Relaxed structures from a DFT study of interstitial B in Ge (Fd-3m)

They can include metastable forms and reference structures, such as a clean host or a free molecule. Learned potentials proposed many of the starting structures, and made any amorphous part.

A periodic cell (BGe128, atomic moments summing to 0.6 μB), relaxed in r2SCAN:
129
Lattice="11.353 -11.353 0 11.353 0 11.353 0 -11.353 11.353" pbc="T T T"
Ge 10.731 -9.318 1.956
Ge 7.847 -6.43 2.15
Ge 5.107 -3.689 2.205
Ge 2.346 -0.919 2.335
Ge 9.274 -10.63 3.492
Ge 12.061 -13.534 3.603
Ge 6.392 -7.821 3.556
Ge 3.567 -5.01 3.577
Ge 10.648 -12.053 4.96
Ge 7.836 -9.238 4.951
Ge 13.475 -9.227 4.96
Ge 4.979 -6.42 4.997
Ge 10.657 -6.423 4.951
Ge 2.152 -3.58 4.992
Ge 7.838 -3.563 4.996
Ge 5.002 -0.733 4.995
Ge 12.064 -16.329 6.391
Ge 9.228 -13.476 6.378
Ge 14.907 -13.488 6.398
Ge 6.391 -10.639 6.387
Ge 12.071 -10.649 6.388
Ge 3.555 -7.831 6.406
Ge 9.228 -7.812 6.388
Ge 6.39 -4.973 6.396
Ge 10.646 -14.899 7.8
Ge 7.809 -12.064 7.803
Ge 13.487 -12.067 7.814
Ge 4.964 -9.239 7.844
Ge 10.65 -9.23 7.807
Ge 16.318 -9.228 7.798
Ge 2.144 -6.379 7.797
Ge 7.808 -6.393 7.813
Ge 13.481 -6.385 7.804
Ge 4.972 -3.556 7.817
Ge 10.657 -3.544 7.845
Ge 7.796 -0.729 7.797
Ge 11.99 -19.088 9.16
Ge 9.215 -16.302 9.218
Ge 14.9 -16.321 9.235
Ge 6.39 -13.482 9.222
Ge 12.059 -13.482 9.226
Ge 17.738 -13.485 9.235
Ge 9.227 -10.648 9.225
Ge 14.902 -10.64 9.226
Ge 6.39 -7.809 9.232
Ge 12.067 -7.808 9.226
Ge 9.225 -4.973 9.229
Ge 3.485 -10.622 9.314
Ge 10.611 -17.719 10.648
Ge 7.804 -14.9 10.649
Ge 13.48 -14.898 10.648
Ge 16.316 -12.063 10.647
Ge 7.811 -9.23 10.65
Ge 13.483 -9.226 10.65
Ge 19.135 -9.192 10.648
Ge 10.649 -6.39 10.648
Ge 4.978 -12.089 10.674
Ge 10.644 -12.065 10.65
Ge 1.908 -9.138 10.69
Ge 4.95 -6.409 10.651
Ge 16.319 -6.385 10.65
Ge 13.503 -3.556 10.675
Ge 7.826 -3.534 10.65
Ge 10.552 -0.489 10.691
Ge 1.794 -11.716 11.37
B 11.676 -21.635 11.741
Ge 9.239 -19.175 12.072
Ge 14.845 -19.172 12.079
Ge 6.46 -16.393 12.064
Ge 12.061 -16.32 12.061
Ge 17.737 -16.32 12.061
Ge 9.227 -13.486 12.067
Ge 14.902 -13.484 12.067
Ge 20.584 -13.426 12.078
Ge 6.396 -10.652 12.069
Ge 12.065 -10.646 12.067
Ge 17.735 -10.64 12.059
Ge 9.226 -7.805 12.065
Ge 14.904 -7.809 12.066
Ge 12.073 -4.98 12.071
Ge 3.724 -13.657 12.153
Ge 13.472 -17.731 13.503
Ge 10.649 -14.904 13.487
Ge 16.322 -14.904 13.489
Ge 7.814 -12.069 13.492
Ge 13.484 -12.066 13.488
Ge 19.145 -12.051 13.502
Ge 4.96 -9.232 13.473
Ge 10.645 -9.227 13.485
Ge 16.32 -9.23 13.487
Ge 7.807 -6.383 13.481
Ge 13.49 -6.398 13.493
Ge 10.654 -3.537 13.468
Ge 12.049 -19.214 14.841
Ge 17.728 -19.152 14.89
Ge 9.24 -16.33 14.909
Ge 14.896 -16.313 14.91
Ge 20.577 -16.304 14.89
Ge 6.43 -13.502 14.929
Ge 12.065 -13.484 14.906
Ge 17.732 -13.478 14.91
Ge 9.228 -10.645 14.906
Ge 14.901 -10.646 14.908
Ge 12.062 -7.809 14.906
Ge 14.96 -21.993 14.959
Ge 16.317 -17.738 16.323
Ge 13.483 -14.897 16.336
Ge 19.157 -14.899 16.322
Ge 10.647 -12.065 16.326
Ge 16.317 -12.063 16.335
Ge 7.795 -9.225 16.309
Ge 13.482 -9.228 16.326
Ge 10.644 -6.375 16.309
Ge 17.75 -22.001 17.745
Ge 14.893 -19.159 17.734
Ge 20.557 -19.138 17.71
Ge 12.055 -16.324 17.738
Ge 17.738 -16.32 17.741
Ge 12.065 -10.647 17.743
Ge 9.248 -13.491 17.758
Ge 14.888 -13.467 17.76
Ge 10.62 -9.207 19.115
Ge 19.154 -17.736 19.162
Ge 16.317 -14.9 19.16
Ge 13.472 -12.053 19.194
Ge 20.5 -21.929 20.513
Ge 17.719 -19.149 20.571
Ge 14.899 -16.321 20.579
Ge 12.037 -13.414 20.667

A periodic cell (BGe128, charge -1), relaxed in r2SCAN:
129
Lattice="11.353 -11.353 0 11.353 0 11.353 0 -11.353 11.353" pbc="T T T"
Ge 10.71 -9.182 2.107
Ge 7.81 -6.38 2.131
Ge 4.968 -3.569 2.149
Ge 2.139 -0.736 2.123
Ge 12.062 -13.493 3.549
Ge 9.274 -10.606 3.536
Ge 6.393 -7.791 3.568
Ge 3.543 -4.983 3.577
Ge 13.511 -9.18 4.9
Ge 10.757 -6.364 4.856
Ge 10.654 -12.058 4.956
Ge 7.838 -9.21 4.961
Ge 4.981 -6.379 5.004
Ge 2.131 -3.544 4.979
Ge 7.81 -3.535 4.964
Ge 4.961 -0.716 4.978
Ge 12.082 -10.602 6.336
Ge 9.332 -7.794 6.301
Ge 12.076 -16.317 6.411
Ge 9.239 -13.486 6.383
Ge 14.901 -13.492 6.422
Ge 6.416 -4.924 6.379
Ge 6.426 -10.581 6.456
Ge 3.648 -7.804 6.525
Ge 7.887 -6.361 7.682
Ge 10.656 -14.88 7.811
Ge 7.823 -12.078 7.798
Ge 13.482 -12.013 7.768
Ge 10.658 -9.221 7.78
Ge 16.321 -9.209 7.8
Ge 2.149 -6.368 7.849
Ge 13.478 -6.382 7.805
Ge 10.629 -3.547 7.815
Ge 7.799 -0.713 7.818
Ge 4.948 -3.589 7.862
Ge 5.047 -9.278 8.014
Ge 9.241 -16.313 9.23
Ge 6.39 -13.488 9.229
Ge 17.715 -13.48 9.24
Ge 11.99 -13.342 9.199
Ge 3.477 -10.784 9.171
Ge 9.175 -10.595 9.207
Ge 14.898 -10.623 9.226
Ge 12.05 -7.797 9.227
Ge 9.202 -4.951 9.219
Ge 12.096 -19.157 9.261
Ge 6.093 -6.663 9.264
Ge 14.82 -16.274 9.353
B 5.864 -8.568 9.835
Ge 7.815 -14.9 10.644
Ge 13.387 -14.731 10.606
Ge 10.589 -11.97 10.646
Ge 2.18 -9.294 10.601
Ge 7.616 -9.334 10.597
Ge 13.475 -9.21 10.645
Ge 19.17 -9.206 10.649
Ge 10.587 -6.408 10.634
Ge 16.322 -6.387 10.647
Ge 13.461 -3.575 10.648
Ge 10.675 -17.708 10.657
Ge 4.959 -12.099 10.657
Ge 16.312 -12.04 10.651
Ge 7.729 -3.584 10.658
Ge 10.636 -0.718 10.652
Ge 4.371 -8.399 11.294
Ge 15.468 -17.396 11.485
Ge 9.103 -7.853 11.991
Ge 12.092 -22.005 12.062
Ge 9.247 -19.135 12.066
Ge 6.39 -16.318 12.069
Ge 12.037 -16.194 12.054
Ge 3.547 -13.526 12.069
Ge 9.248 -13.485 12.063
Ge 20.546 -13.505 12.066
Ge 14.879 -13.426 12.096
Ge 12.043 -10.601 12.085
Ge 17.746 -10.626 12.069
Ge 14.896 -7.797 12.078
Ge 12.026 -4.996 12.061
Ge 17.618 -16.287 12.158
Ge 6.476 -10.825 12.153
Ge 13.673 -17.467 13.307
Ge 10.637 -14.863 13.501
Ge 13.473 -12.002 13.514
Ge 19.189 -12.023 13.482
Ge 5.059 -9.331 13.452
Ge 10.595 -9.185 13.47
Ge 16.328 -9.208 13.492
Ge 7.768 -6.389 13.463
Ge 13.467 -6.383 13.492
Ge 10.631 -3.555 13.479
Ge 16.346 -14.75 13.585
Ge 7.872 -12.16 13.553
Ge 12.253 -19.06 14.72
Ge 14.912 -22.006 14.882
Ge 17.721 -19.166 14.891
Ge 9.231 -16.305 14.9
Ge 20.557 -16.327 14.893
Ge 6.383 -13.501 14.928
Ge 12.056 -13.441 14.923
Ge 9.222 -10.629 14.919
Ge 14.902 -10.592 14.947
Ge 12.058 -7.8 14.93
Ge 14.916 -16.201 14.962
Ge 17.773 -13.361 14.981
Ge 16.315 -17.717 16.304
Ge 19.162 -14.885 16.316
Ge 10.643 -12.025 16.34
Ge 7.792 -9.213 16.33
Ge 10.638 -6.37 16.331
Ge 13.468 -14.854 16.352
Ge 16.333 -11.972 16.39
Ge 13.521 -9.17 16.396
Ge 14.904 -19.14 17.732
Ge 12.063 -16.306 17.748
Ge 17.747 -16.317 17.735
Ge 9.225 -13.47 17.746
Ge 14.917 -13.478 17.738
Ge 17.736 -21.998 17.751
Ge 20.584 -19.157 17.752
Ge 12.068 -10.625 17.76
Ge 13.44 -12.138 19.116
Ge 19.169 -17.729 19.158
Ge 16.327 -14.905 19.156
Ge 10.652 -9.211 19.188
Ge 20.576 -21.996 20.59
Ge 17.747 -19.148 20.58
Ge 14.902 -16.321 20.582
Ge 12.045 -13.503 20.59

A periodic cell (BGe54, charge -1), relaxed in r2SCAN:
55
Lattice="8.5147 -8.5147 0 8.5147 0 8.5147 0 -8.5147 8.5147" pbc="T T T"
Ge 7.783 -6.398 2.08
Ge 2.093 -0.747 2.106
Ge 4.894 -3.661 2.176
Ge 9.177 -10.673 3.532
Ge 6.383 -7.823 3.529
Ge 3.396 -5.163 3.572
Ge 10.608 -6.402 4.932
Ge 2.051 -3.623 4.931
Ge 7.804 -3.526 4.921
Ge 4.925 -0.747 4.913
Ge 7.773 -9.252 4.952
Ge 4.977 -6.447 4.984
Ge 9.121 -13.629 6.259
Ge 12.005 -10.691 6.312
Ge 6.382 -10.67 6.419
Ge 9.192 -7.819 6.371
Ge 6.388 -4.959 6.353
Ge 3.763 -7.915 6.583
Ge 10.603 -9.282 7.746
Ge 2.104 -6.46 7.71
Ge 4.932 -3.554 7.745
Ge 7.81 -0.66 7.679
Ge 7.806 -12.104 7.777
Ge 7.756 -6.403 7.779
Ge 13.441 -6.398 7.767
Ge 10.608 -3.552 7.79
Ge 5.104 -9.303 7.988
Ge 11.993 -13.502 9.138
Ge 14.874 -10.576 9.103
Ge 9.212 -16.341 9.198
Ge 6.344 -13.493 9.203
Ge 11.948 -7.823 9.185
Ge 9.125 -4.909 9.173
Ge 3.532 -10.711 9.263
Ge 9.176 -10.606 9.25
Ge 6.438 -7.805 9.316
Ge 10.331 -6.511 10.546
Ge 10.609 -12.076 10.584
Ge 13.465 -9.187 10.566
Ge 4.897 -6.375 10.578
Ge 7.708 -3.488 10.577
Ge 7.924 -9.058 10.755
B 8.783 -7.508 11.788
Ge 12.028 -16.333 12.028
Ge 9.204 -13.489 12.031
Ge 14.744 -13.382 11.994
Ge 12.148 -10.725 11.953
Ge 6.385 -10.635 12.001
Ge 10.295 -7.263 13.099
Ge 7.643 -6.4 13.125
Ge 13.436 -12.042 13.492
Ge 11.051 -9.459 13.635
Ge 14.868 -16.289 14.778
Ge 9.26 -10.632 14.843
Ge 12.012 -13.49 14.884

A periodic cell (BGe128, charge -1), relaxed in r2SCAN:
129
Lattice="11.353 -11.353 0 11.353 0 11.353 0 -11.353 11.353" pbc="T T T"
Ge 10.644 -9.228 2.132
Ge 7.807 -6.387 2.13
Ge 4.975 -3.54 2.134
Ge 2.126 -0.725 2.127
Ge 12.045 -13.503 3.534
Ge 9.224 -10.649 3.557
Ge 6.392 -7.809 3.559
Ge 3.557 -4.97 3.557
Ge 10.641 -12.08 4.963
Ge 7.809 -9.229 4.977
Ge 13.482 -9.225 4.968
Ge 4.974 -6.388 4.974
Ge 10.642 -6.386 4.972
Ge 2.125 -3.549 4.96
Ge 7.812 -3.537 4.966
Ge 4.972 -0.701 4.958
Ge 12.051 -16.329 6.373
Ge 9.212 -13.486 6.393
Ge 14.9 -13.478 6.378
Ge 12.059 -10.655 6.379
Ge 6.41 -10.648 6.425
Ge 9.222 -7.804 6.398
Ge 6.384 -4.956 6.381
Ge 3.643 -7.797 6.493
Ge 10.645 -14.902 7.797
Ge 13.483 -12.061 7.798
Ge 10.636 -9.249 7.796
Ge 16.329 -9.216 7.786
Ge 2.122 -6.381 7.801
Ge 7.774 -6.389 7.797
Ge 13.457 -6.397 7.842
Ge 4.962 -3.538 7.798
Ge 10.645 -3.534 7.803
Ge 7.805 -0.674 7.773
Ge 7.838 -12.042 7.858
Ge 5.028 -9.225 7.872
Ge 12.067 -19.16 9.232
Ge 9.226 -16.318 9.227
Ge 14.875 -16.305 9.215
Ge 6.388 -13.479 9.237
Ge 12.057 -13.476 9.223
Ge 17.721 -13.426 9.194
Ge 3.561 -10.652 9.247
Ge 14.892 -10.618 9.213
Ge 9.147 -4.891 9.171
Ge 9.22 -10.569 9.311
Ge 6.415 -7.812 9.277
Ge 11.975 -7.812 9.254
Ge 10.644 -17.738 10.642
Ge 7.811 -14.899 10.647
Ge 13.478 -14.885 10.648
Ge 10.647 -12.056 10.649
Ge 16.306 -12.038 10.638
Ge 2.132 -9.227 10.649
Ge 13.476 -9.201 10.643
Ge 19.159 -9.225 10.642
Ge 10.361 -6.452 10.566
Ge 4.938 -6.37 10.61
Ge 16.323 -6.389 10.645
Ge 7.756 -3.489 10.625
Ge 10.643 -0.725 10.65
Ge 4.988 -12.055 10.669
Ge 13.433 -3.64 10.705
Ge 7.913 -9.026 10.765
B 8.783 -7.455 11.765
Ge 17.605 -16.202 12.017
Ge 12.178 -10.737 12.048
Ge 6.438 -10.584 12.049
Ge 12.062 -22.003 12.07
Ge 9.227 -19.16 12.068
Ge 14.901 -19.151 12.065
Ge 6.388 -16.318 12.07
Ge 12.063 -16.317 12.066
Ge 3.538 -13.501 12.063
Ge 9.231 -13.479 12.074
Ge 14.908 -13.472 12.074
Ge 20.574 -13.492 12.075
Ge 17.746 -10.649 12.071
Ge 14.916 -7.811 12.082
Ge 11.937 -5.136 12.098
Ge 10.289 -7.292 13.087
Ge 7.677 -6.372 13.178
Ge 13.481 -17.736 13.484
Ge 10.651 -14.899 13.488
Ge 16.282 -14.85 13.504
Ge 13.533 -12.093 13.512
Ge 19.159 -12.072 13.489
Ge 7.823 -12.034 13.474
Ge 4.963 -9.234 13.475
Ge 16.331 -9.238 13.491
Ge 13.496 -6.435 13.529
Ge 10.62 -3.594 13.484
Ge 11.03 -9.475 13.713
Ge 17.759 -19.117 14.812
Ge 20.544 -16.46 14.792
Ge 14.894 -21.999 14.897
Ge 12.062 -19.158 14.908
Ge 9.226 -16.318 14.908
Ge 14.897 -16.316 14.912
Ge 6.402 -13.464 14.898
Ge 12.07 -13.485 14.921
Ge 17.76 -13.497 14.932
Ge 9.268 -10.655 14.917
Ge 14.948 -10.667 14.948
Ge 12.283 -7.907 15.12
Ge 16.342 -17.736 16.301
Ge 19.193 -14.954 16.286
Ge 13.481 -14.909 16.338
Ge 10.656 -12.067 16.344
Ge 7.832 -9.176 16.26
Ge 10.666 -6.433 16.296
Ge 16.358 -12.08 16.352
Ge 13.652 -9.289 16.506
Ge 17.756 -21.954 17.692
Ge 20.593 -19.161 17.747
Ge 14.896 -19.147 17.742
Ge 17.745 -16.312 17.738
Ge 9.232 -13.474 17.748
Ge 12.059 -16.327 17.759
Ge 14.908 -13.491 17.761
Ge 12.087 -10.678 17.796
Ge 19.163 -17.738 19.15
Ge 16.323 -14.915 19.171
Ge 13.488 -12.101 19.209
Ge 10.65 -9.233 19.167
Ge 20.582 -22.002 20.587
Ge 17.743 -19.156 20.577
Ge 14.891 -16.322 20.597
Ge 12.073 -13.525 20.626

A periodic cell (BGe54, charge +1), relaxed in r2SCAN:
55
Lattice="8.5147 -8.5147 0 8.5147 0 8.5147 0 -8.5147 8.5147" pbc="T T T"
Ge 7.942 -6.516 1.962
Ge 2.004 -0.585 2.143
Ge 5.053 -3.626 2.154
Ge 6.439 -7.796 3.491
Ge 3.536 -4.956 3.539
Ge 9.199 -10.643 3.564
Ge 5.019 -6.34 4.883
Ge 7.769 -3.599 4.879
Ge 7.794 -9.212 4.968
Ge 10.634 -6.372 4.972
Ge 2.135 -3.546 4.97
Ge 4.962 -0.716 4.967
Ge 9.188 -13.472 6.4
Ge 6.385 -10.64 6.385
Ge 12.06 -10.637 6.395
Ge 9.226 -7.802 6.393
Ge 3.593 -7.713 6.355
Ge 6.388 -4.958 6.397
Ge 7.798 -12.041 7.802
Ge 4.999 -9.211 7.799
Ge 10.643 -9.22 7.801
Ge 7.806 -6.384 7.791
Ge 13.46 -6.375 7.8
Ge 10.632 -3.57 7.8
Ge 4.962 -3.546 7.792
Ge 1.978 -9.072 7.957
Ge 1.967 -6.38 7.962
Ge 7.798 -0.548 7.957
Ge 6.448 -13.54 9.209
Ge 9.229 -10.634 9.23
Ge 6.4 -7.792 9.24
Ge 12.061 -7.805 9.232
Ge 9.216 -4.974 9.239
B 9.206 -16.321 9.278
Ge 12.061 -13.476 9.261
Ge 3.58 -10.667 9.297
Ge 14.901 -10.642 9.255
Ge 10.64 -12.05 10.649
Ge 7.812 -9.222 10.638
Ge 13.476 -9.22 10.649
Ge 4.973 -6.386 10.644
Ge 10.644 -6.39 10.637
Ge 7.804 -3.556 10.645
Ge 9.225 -13.533 12.004
Ge 12.062 -16.288 12.082
Ge 14.899 -13.48 12.068
Ge 6.385 -10.626 12.057
Ge 12.071 -10.648 12.069
Ge 9.215 -7.791 12.067
Ge 13.483 -12.064 13.479
Ge 10.645 -9.222 13.453
Ge 7.799 -6.381 13.475
Ge 14.889 -16.281 14.912
Ge 12.061 -13.473 14.902
Ge 9.136 -10.675 14.873

A periodic cell (BGe54, charge +1), relaxed in HSE06:
55
Lattice="8.5147 -8.5147 0 8.5147 0 8.5147 0 -8.5147 8.5147" pbc="T T T"
Ge 7.793 -6.53 1.981
Ge 1.978 -0.722 1.976
Ge 4.956 -3.555 2.132
Ge 3.536 -4.979 3.542
Ge 9.202 -10.653 3.556
Ge 6.375 -7.826 3.555
Ge 7.794 -9.234 4.966
Ge 4.953 -6.377 4.964
Ge 10.636 -6.397 4.986
Ge 2.136 -3.562 4.962
Ge 7.763 -3.451 5.025
Ge 5.062 -0.757 5.024
Ge 9.193 -13.491 6.4
Ge 6.377 -10.652 6.388
Ge 12.049 -10.634 6.375
Ge 3.537 -7.836 6.397
Ge 9.21 -7.82 6.396
Ge 6.397 -4.978 6.374
Ge 5.029 -3.485 7.733
Ge 7.797 -12.057 7.801
Ge 4.972 -9.232 7.8
Ge 10.648 -9.221 7.801
Ge 1.958 -6.556 7.814
Ge 7.809 -6.382 7.8
Ge 13.47 -6.394 7.784
Ge 10.636 -3.562 7.784
Ge 7.987 -0.53 7.935
Ge 12.107 -13.437 9.123
Ge 6.373 -13.487 9.198
Ge 3.539 -10.655 9.196
Ge 9.216 -10.633 9.217
Ge 14.962 -10.583 9.207
Ge 6.397 -7.815 9.217
Ge 12.066 -7.808 9.228
Ge 9.222 -4.964 9.228
B 9.192 -16.353 9.25
Ge 10.508 -15.039 10.523
Ge 10.643 -12.04 10.626
Ge 7.819 -9.211 10.636
Ge 13.482 -9.24 10.623
Ge 4.991 -6.388 10.627
Ge 10.637 -6.392 10.625
Ge 7.79 -3.547 10.623
Ge 6.393 -10.638 12.043
Ge 12.093 -16.412 12.09
Ge 9.136 -13.452 12.092
Ge 14.901 -13.477 12.063
Ge 12.067 -10.645 12.063
Ge 9.231 -7.798 12.069
Ge 13.48 -12.065 13.467
Ge 10.644 -9.233 13.462
Ge 7.797 -6.386 13.464
Ge 12.067 -13.479 14.896
Ge 14.968 -16.304 14.959
Ge 9.243 -10.575 14.962

A periodic cell (BGe54, net moment 1 μB), relaxed in HSE06:
55
Lattice="8.5147 -8.5147 0 8.5147 0 8.5147 0 -8.5147 8.5147" pbc="T T T"
Ge 7.895 -6.477 1.979
Ge 5.098 -3.682 2.196
Ge 2.345 -0.878 2.35
Ge 6.406 -7.773 3.518
Ge 9.195 -10.669 3.593
Ge 3.548 -4.99 3.584
Ge 7.791 -9.194 4.956
Ge 4.951 -6.41 4.994
Ge 10.616 -6.363 4.967
Ge 2.132 -3.555 4.976
Ge 7.832 -3.539 4.981
Ge 4.967 -0.723 4.972
Ge 9.142 -13.423 6.35
Ge 6.366 -10.605 6.388
Ge 12.041 -10.628 6.407
Ge 9.208 -7.788 6.399
Ge 6.372 -4.949 6.385
Ge 3.478 -7.771 6.475
Ge 7.76 -12.028 7.806
Ge 4.95 -9.228 7.838
Ge 10.622 -9.206 7.814
Ge 7.786 -6.362 7.804
Ge 13.432 -6.341 7.804
Ge 4.952 -3.537 7.802
Ge 10.64 -3.51 7.841
Ge 1.897 -6.312 7.891
Ge 7.714 -0.473 7.864
Ge 1.802 -8.889 8.539
B 8.84 -15.984 8.954
Ge 6.438 -13.543 9.228
Ge 11.996 -13.461 9.247
Ge 9.205 -10.632 9.237
Ge 14.881 -10.577 9.234
Ge 6.382 -7.798 9.235
Ge 12.045 -7.789 9.24
Ge 9.221 -4.957 9.236
Ge 3.708 -10.795 9.338
Ge 4.948 -6.365 10.618
Ge 7.794 -3.514 10.614
Ge 10.62 -12.029 10.676
Ge 7.793 -9.215 10.654
Ge 13.452 -9.202 10.671
Ge 10.628 -6.377 10.658
Ge 9.195 -13.51 12.025
Ge 14.864 -13.431 12.039
Ge 12.113 -16.265 12.13
Ge 6.408 -10.651 12.093
Ge 12.026 -10.604 12.098
Ge 9.208 -7.795 12.082
Ge 7.761 -6.353 13.437
Ge 13.453 -12.031 13.487
Ge 10.612 -9.199 13.524
Ge 14.814 -16.24 14.857
Ge 12.019 -13.445 14.908
Ge 9.171 -10.565 14.989

A periodic cell (BGe54, charge -1), relaxed in HSE06:
55
Lattice="8.5147 -8.5147 0 8.5147 0 8.5147 0 -8.5147 8.5147" pbc="T T T"
Ge 7.927 -6.514 1.977
Ge 5.132 -3.718 2.174
Ge 2.501 -1.004 2.448
Ge 6.404 -7.766 3.522
Ge 9.209 -10.669 3.584
Ge 3.558 -4.988 3.583
Ge 7.796 -9.201 4.947
Ge 4.929 -6.429 5.017
Ge 10.619 -6.36 4.96
Ge 2.117 -3.56 4.962
Ge 7.858 -3.502 5.01
Ge 4.961 -0.714 4.95
Ge 9.156 -13.415 6.333
Ge 6.363 -10.605 6.387
Ge 12.036 -10.627 6.384
Ge 9.209 -7.788 6.392
Ge 6.368 -4.939 6.376
Ge 3.436 -7.784 6.514
Ge 7.759 -12.039 7.796
Ge 4.936 -9.233 7.841
Ge 10.623 -9.21 7.808
Ge 7.786 -6.357 7.796
Ge 13.434 -6.339 7.788
Ge 4.941 -3.527 7.802
Ge 7.701 -0.396 7.819
Ge 1.845 -6.333 7.855
Ge 10.643 -3.489 7.851
Ge 1.738 -8.86 8.822
B 8.821 -15.985 8.931
Ge 6.471 -13.584 9.228
Ge 11.964 -13.479 9.206
Ge 9.2 -10.636 9.232
Ge 14.895 -10.541 9.19
Ge 6.377 -7.795 9.227
Ge 12.046 -7.786 9.232
Ge 9.222 -4.952 9.232
Ge 3.755 -10.835 9.334
Ge 7.787 -9.215 10.65
Ge 4.935 -6.354 10.598
Ge 7.794 -3.488 10.59
Ge 10.618 -12.04 10.668
Ge 13.457 -9.203 10.663
Ge 10.629 -6.375 10.657
Ge 9.18 -13.507 12.033
Ge 14.867 -13.421 12.013
Ge 12.125 -16.257 12.129
Ge 6.403 -10.66 12.091
Ge 12.021 -10.602 12.092
Ge 9.196 -7.788 12.08
Ge 7.745 -6.341 13.432
Ge 13.454 -12.034 13.475
Ge 10.607 -9.194 13.522
Ge 14.782 -16.253 14.825
Ge 12.012 -13.434 14.911
Ge 9.187 -10.502 15.049

A periodic cell (BGe54, charge -3), relaxed in HSE06:
55
Lattice="8.5147 -8.5147 0 8.5147 0 8.5147 0 -8.5147 8.5147" pbc="T T T"
Ge 7.973 -6.556 1.933
Ge 5.161 -3.753 2.226
Ge 2.479 -1.031 2.312
Ge 9.232 -10.656 3.527
Ge 6.419 -7.709 3.544
Ge 3.58 -5.02 3.638
Ge 7.818 -9.201 4.901
Ge 10.626 -6.398 4.906
Ge 2.123 -3.524 4.92
Ge 4.947 -0.707 4.921
Ge 4.84 -6.544 5.12
Ge 7.943 -3.452 5.09
Ge 9.134 -13.313 6.293
Ge 6.355 -4.948 6.311
Ge 6.39 -10.596 6.354
Ge 12.042 -10.623 6.379
Ge 9.207 -7.787 6.374
Ge 3.275 -7.88 6.773
Ge 7.747 -12.004 7.785
Ge 10.621 -9.203 7.811
Ge 7.773 -6.347 7.771
Ge 13.42 -6.334 7.776
Ge 1.74 -6.242 7.835
Ge 4.957 -3.534 7.784
Ge 7.67 -0.324 7.83
Ge 4.968 -9.264 7.854
Ge 10.687 -3.521 7.857
Ge 1.79 -8.895 8.732
B 8.86 -15.96 8.865
Ge 6.492 -13.597 9.224
Ge 11.936 -13.456 9.182
Ge 14.883 -10.517 9.18
Ge 6.397 -7.8 9.228
Ge 9.226 -4.968 9.223
Ge 3.816 -10.9 9.329
Ge 9.201 -10.631 9.253
Ge 12.051 -7.783 9.253
Ge 4.907 -6.364 10.548
Ge 7.796 -3.478 10.551
Ge 10.611 -12.048 10.7
Ge 7.793 -9.207 10.688
Ge 13.474 -9.19 10.699
Ge 10.627 -6.371 10.684
Ge 9.137 -13.526 12.047
Ge 14.853 -13.424 11.965
Ge 12.095 -16.307 12.054
Ge 6.432 -10.682 12.14
Ge 12.012 -10.591 12.112
Ge 9.211 -7.79 12.129
Ge 7.736 -6.309 13.428
Ge 13.461 -12.041 13.46
Ge 10.609 -9.207 13.569
Ge 14.743 -16.23 14.802
Ge 12.003 -13.48 14.87
Ge 9.251 -10.409 15.248

A periodic cell (BGe54, charge -2, net moment 1 μB), relaxed in HSE06:
55
Lattice="8.5147 -8.5147 0 8.5147 0 8.5147 0 -8.5147 8.5147" pbc="T T T"
Ge 7.957 -6.541 1.96
Ge 5.149 -3.744 2.188
Ge 2.477 -1.009 2.39
Ge 6.408 -7.739 3.533
Ge 9.217 -10.659 3.566
Ge 3.569 -5.003 3.604
Ge 7.799 -9.199 4.933
Ge 10.623 -6.369 4.941
Ge 2.121 -3.541 4.938
Ge 4.96 -0.708 4.938
Ge 7.88 -3.491 5.034
Ge 4.88 -6.486 5.064
Ge 9.159 -13.368 6.312
Ge 6.354 -4.949 6.348
Ge 6.369 -10.594 6.383
Ge 12.041 -10.624 6.379
Ge 9.205 -7.783 6.386
Ge 3.347 -7.826 6.625
Ge 7.756 -12.026 7.783
Ge 10.623 -9.204 7.808
Ge 7.776 -6.35 7.79
Ge 13.436 -6.339 7.777
Ge 4.95 -3.53 7.795
Ge 7.71 -0.368 7.841
Ge 4.933 -9.243 7.858
Ge 1.786 -6.293 7.86
Ge 10.657 -3.484 7.858
Ge 1.79 -8.893 8.771
B 8.86 -15.975 8.907
Ge 6.494 -13.599 9.222
Ge 11.952 -13.47 9.194
Ge 9.199 -10.634 9.237
Ge 14.895 -10.532 9.185
Ge 6.379 -7.796 9.229
Ge 12.053 -7.781 9.238
Ge 9.223 -4.95 9.226
Ge 3.777 -10.863 9.346
Ge 4.92 -6.356 10.582
Ge 7.794 -3.482 10.58
Ge 10.615 -12.043 10.678
Ge 7.788 -9.211 10.665
Ge 13.469 -9.195 10.675
Ge 10.629 -6.37 10.663
Ge 9.162 -13.514 12.036
Ge 14.86 -13.42 11.999
Ge 12.109 -16.28 12.102
Ge 6.411 -10.672 12.104
Ge 12.021 -10.598 12.094
Ge 9.203 -7.785 12.096
Ge 7.745 -6.324 13.433
Ge 13.457 -12.033 13.475
Ge 10.606 -9.205 13.53
Ge 14.783 -16.252 14.821
Ge 12.006 -13.448 14.901
Ge 9.197 -10.476 15.101
